Monoclinic NiRhCl6 from first principles

This crystal was modelled from NiRuCl6 (C2; itself made from IrCl3 by substitution) by replacing Ru by Rh.

Method
VASP relaxed the cell in PBE+D3(BJ), with PBE PAW potentials (Cl, Ni, Rh_pv), a 450 eV cutoff, Gaussian smearing of 0.1 eV.

Computing times, on virtual CPUs of a shared server
Method | k-points | One run
PBE+D3(BJ) (VASP) | 8×8×7 | 3.5 min on 8 CPUs
One run is the wall time to compute the 8-atom cell from scratch, at fixed geometry with those k-points, plus any analysis of its bands, orbitals and charges, which differs between methods.

The density of states is a broadened average over interpolated bands, and can be 20% or more from the value at the Fermi level itself. PBE+D3(BJ) often misses the gap of magnetic compounds like this one. Bulk NiRhCl6 was computed with one antiparallel order, which can lower its symmetry. At its relaxed geometry under PBE+D3(BJ), the parallel order ends within 15 meV per magnetic atom, so the true order is left open.

Structure
The crystal is monoclinic (C2). Its primitive cell in POSCAR format:
NiRhCl6
1.0
2.9542 -5.1337 -0.0044
2.9542 5.1337 -0.0044
-1.8825 0 5.6037
Cl Ni Rh
6 1 1
Direct
0.924 0.5735 0.234
0.4265 0.076 0.766
0.7758 0.7767 0.7658
0.2233 0.2242 0.2342
0.5771 0.9261 0.2291
0.0739 0.4229 0.7709
0.833 0.167 0
0.1663 0.8337 0

Properties
Property | PBE+D3(BJ)
Formation energy (eV/atom) | −0.669
Spin moment per atom (μB) | 0.13
Volume per atom (Å³) | 21.24
Density of states at E_F (states/eV per atom) | 0.62

It has no band gap in PBE+D3(BJ), and the states at the Fermi level are mainly Cl p, Ni d and Rh d. Local-orbital LDA in the program SIESTA disagrees on the formation energy, giving −0.852 eV/atom.